Relaxed structures: Bi2RuFeO6

Biaxial strain was applied to Bi2RuFeO6 in the (0001) plane. Positive strain is tensile. The atoms and the rest of the lattice relaxed, so that the only stress is the imposed one.

Bi2RuFeO6 (R3), -0.5% biaxial strain in the (0001) plane, spin-polarized, relaxed in PBEsol (VASP):
{"group": "R3", "cell": {"a": 5.59, "c": 13.414}, "sites": [["Bi", "3a", 0, 0, 0.4919], ["Bi", "3a", 0, 0, 0.9888], ["Fe", "3a", 0, 0, 0.7238], ["O", "9b", 0.0934, 0.3552, 0.287], ["O", "9b", 0.0957, 0.7457, 0.7906], ["Ru", "3a", 0, 0, 0.2167]]}

Bi2RuFeO6 (R3), -1.5% biaxial strain in the (0001) plane, spin-polarized, relaxed in PBEsol (VASP):
{"group": "R3", "cell": {"a": 5.534, "c": 13.685}, "sites": [["Bi", "3a", 0, 0, 0.0094], ["Bi", "3a", 0, 0, 0.5055], ["Fe", "3a", 0, 0, 0.277], ["O", "9b", 0.0166, 0.586, 0.5435], ["O", "9b", 0.0205, 0.4279, 0.0463], ["Ru", "3a", 0, 0, 0.7847]]}

Bi2RuFeO6 (R3), -1.5% biaxial strain in the (0001) plane, other dimensions held, spin-polarized, relaxed in PBEsol (VASP):
{"group": "R3", "cell": {"a": 5.534, "c": 13.29}, "sites": [["Bi", "3a", 0, 0, 0.4886], ["Bi", "3a", 0, 0, 0.9866], ["Fe", "3a", 0, 0, 0.723], ["O", "9b", 0.0948, 0.3571, 0.2878], ["O", "9b", 0.0956, 0.7465, 0.7914], ["Ru", "3a", 0, 0, 0.218]]}
